Relaxed structures: Ti3Sn

In Ti3Sn, one Sn atom in 8 was replaced by Al or Ga. All runs used one cell of 32 atoms, in which the atoms and the lattice relaxed.

Ti3Sn (Pm-3m), relaxed in optPBE-vdW (VASP):
{"group": "Pm-3m", "cell": {"a": 4.17}, "sites": [["Sn", "1a", 0, 0, 0], ["Ti", "3c", 0, 0.5, 0.5]]}

Al substituting for Sn in Ti3Sn (Pm-3m), 1 in 8, relaxed in r2SCAN (our DFT code):
{"group": "Pm-3m", "cell": {"a": 8.282}, "sites": [["Al", "1a", 0, 0, 0], ["Sn", "1b", 0.5, 0.5, 0.5], ["Sn", "3c", 0, 0.5, 0.5], ["Sn", "3d", 0, 0, 0.5], ["Ti", "12i", 0, 0.2448, 0.2448], ["Ti", "12j", 0.2489, 0.2489, 0.5]]}

Al substituting for Sn in Ti3Sn (Pm-3m), 1 in 8, relaxed in PBEsol (our DFT code):
{"group": "Pm-3m", "cell": {"a": 8.201}, "sites": [["Al", "1a", 0, 0, 0], ["Sn", "1b", 0.5, 0.5, 0.5], ["Sn", "3c", 0, 0.5, 0.5], ["Sn", "3d", 0, 0, 0.5], ["Ti", "12i", 0, 0.2439, 0.2439], ["Ti", "12j", 0.2481, 0.2481, 0.5]]}

Al substituting for Sn in Ti3Sn (Pm-3m), 1 in 8, relaxed in optPBE-vdW (VASP):
{"group": "Pm-3m", "cell": {"a": 8.311}, "sites": [["Al", "1a", 0, 0, 0], ["Sn", "1b", 0.5, 0.5, 0.5], ["Sn", "3c", 0, 0.5, 0.5], ["Sn", "3d", 0, 0, 0.5], ["Ti", "12i", 0, 0.2436, 0.2436], ["Ti", "12j", 0.2483, 0.2483, 0.5]]}

Al substituting for Sn in Ti3Sn (Pm-3m), 1 in 8, relaxed in HSE06 (our DFT code):
{"group": "Pm-3m", "cell": {"a": 8.267}, "sites": [["Al", "1a", 0, 0, 0], ["Sn", "1b", 0.5, 0.5, 0.5], ["Sn", "3c", 0, 0.5, 0.5], ["Sn", "3d", 0, 0, 0.5], ["Ti", "12i", 0, 0.2462, 0.2462], ["Ti", "12j", 0.2497, 0.2497, 0.5]]}

Al substituting for Sn in Ti3Sn (Pm-3m), 1 in 8, relaxed in HISS (our DFT code):
{"group": "Pm-3m", "cell": {"a": 8.258}, "sites": [["Al", "1a", 0, 0, 0], ["Sn", "1b", 0.5, 0.5, 0.5], ["Sn", "3c", 0, 0.5, 0.5], ["Sn", "3d", 0, 0, 0.5], ["Ti", "12i", 0, 0.2462, 0.2462], ["Ti", "12j", 0.2501, 0.2501, 0.5]]}

Ga substituting for Sn in Ti3Sn (Pm-3m), 1 in 8, relaxed in r2SCAN (our DFT code):
{"group": "Pm-3m", "cell": {"a": 8.274}, "sites": [["Ga", "1a", 0, 0, 0], ["Sn", "1b", 0.5, 0.5, 0.5], ["Sn", "3c", 0, 0.5, 0.5], ["Sn", "3d", 0, 0, 0.5], ["Ti", "12i", 0, 0.2448, 0.2448], ["Ti", "12j", 0.2488, 0.2488, 0.5]]}

Ga substituting for Sn in Ti3Sn (Pm-3m), 1 in 8, relaxed in PBEsol (our DFT code):
{"group": "Pm-3m", "cell": {"a": 8.192}, "sites": [["Ga", "1a", 0, 0, 0], ["Sn", "1b", 0.5, 0.5, 0.5], ["Sn", "3c", 0, 0.5, 0.5], ["Sn", "3d", 0, 0, 0.5], ["Ti", "12i", 0, 0.2436, 0.2436], ["Ti", "12j", 0.248, 0.248, 0.5]]}

Ga substituting for Sn in Ti3Sn (Pm-3m), 1 in 8, relaxed in optPBE-vdW (VASP):
{"group": "Pm-3m", "cell": {"a": 8.304}, "sites": [["Ga", "1a", 0, 0, 0], ["Sn", "1b", 0.5, 0.5, 0.5], ["Sn", "3c", 0, 0.5, 0.5], ["Sn", "3d", 0, 0, 0.5], ["Ti", "12i", 0, 0.2438, 0.2438], ["Ti", "12j", 0.2483, 0.2483, 0.5]]}

Ga substituting for Sn in Ti3Sn (Pm-3m), 1 in 8, relaxed in HSE06 (our DFT code):
{"group": "Pm-3m", "cell": {"a": 8.26}, "sites": [["Ga", "1a", 0, 0, 0], ["Sn", "1b", 0.5, 0.5, 0.5], ["Sn", "3c", 0, 0.5, 0.5], ["Sn", "3d", 0, 0, 0.5], ["Ti", "12i", 0, 0.2462, 0.2462], ["Ti", "12j", 0.2496, 0.2496, 0.5]]}

Ga substituting for Sn in Ti3Sn (Pm-3m), 1 in 8, relaxed in HISS (our DFT code):
{"group": "Pm-3m", "cell": {"a": 8.253}, "sites": [["Ga", "1a", 0, 0, 0], ["Sn", "1b", 0.5, 0.5, 0.5], ["Sn", "3c", 0, 0.5, 0.5], ["Sn", "3d", 0, 0, 0.5], ["Ti", "12i", 0, 0.2463, 0.2463], ["Ti", "12j", 0.2499, 0.2499, 0.5]]}
